Tetragonal K5AuO2S from first principles

K5AuO2S was built from K5AuO2Te (P4/mmm) by replacing Te by S.

HSE06: hybrid DFT (our DFT code), gave the structure
r2SCAN: meta-GGA DFT (our DFT code), relaxed for itself
HSE03+SOC: hybrid DFT (our DFT code), relaxed for itself
MACE-MPA-0+D3(BJ): machine-learned potential, relaxed for itself

Computing times, on virtual CPUs of a shared AMD EPYC server
Method | k-points | One run
HSE06 (our DFT code) | 5×5×3 | 69 s on 2 CPUs
r2SCAN (our DFT code) | 5×5×3 | 26 s on 1 CPU
mBJ (VASP) | 5×5×3 | not given
MVS (VASP) | 5×5×3 | not given
HSE03+SOC (our DFT code) | 3×3×2 | 2.4 min on 2 CPUs
MACE-MPA-0+D3(BJ) | n/a | under 1 s on 1 CPU
One run is the wall time to compute the 9-atom cell from scratch, at fixed geometry with those k-points, plus any analysis of its bands, orbitals and charges, which differs between methods. Semilocal runs correct the energies, forces and stresses of HSE03+SOC (our DFT code) for a coarse k-mesh, and a single run's time leaves them out.

The formation energy's elemental references include the S8 molecule. HSE03 is the screened hybrid HSE with about the range that was first printed for it, which is shorter than HSE06's.

Property | HSE06 | r2SCAN | HSE03+SOC | MACE-MPA-0+D3(BJ)
Band gap (eV) | 2.69 | 1.73 | 2.31 | n/a
Formation energy (eV/atom) | −1.058 | −1.200 | n/a | −1.173
Volume per atom (Å³) | 27.79 | 27.45 | 27.81 | 27.05
Bulk modulus (GPa) | n/a | n/a | 27 | 28
Harmonic-mean electron mass (m_e) | n/a | 0.920 | 0.902 | n/a
Harmonic-mean hole mass (m_e) | n/a | n/a | 2.43 | n/a
Shear modulus (GPa) | n/a | n/a | 12 | 11
Debye temperature from elasticity (K) | n/a | n/a | 222 | 209

In HSE06 the gap is indirect. mBJ in the program VASP disagrees on the band gap, giving 3.44 eV.

At 0 K, HSE06 finds no imaginary vibration at the zone centre, though MACE-MPA-0+D3(BJ) finds it unstable, with imaginary vibration in a supercell of 36 atoms (down to 36i cm⁻¹).

The crystal is tetragonal (P4/mmm). Its primitive cell in fractional coordinates:
a, b, c = 5.245, 5.245, 9.091 Å; α, β, γ = 90°, 90°, 90°
O 0 0 0.2807
O 0 0 0.7193
K 0 0 0
K 0 0.5 0.2429
K 0 0.5 0.7571
K 0.5 0 0.2429
K 0.5 0 0.7571
S 0.5 0.5 0
Au 0 0 0.5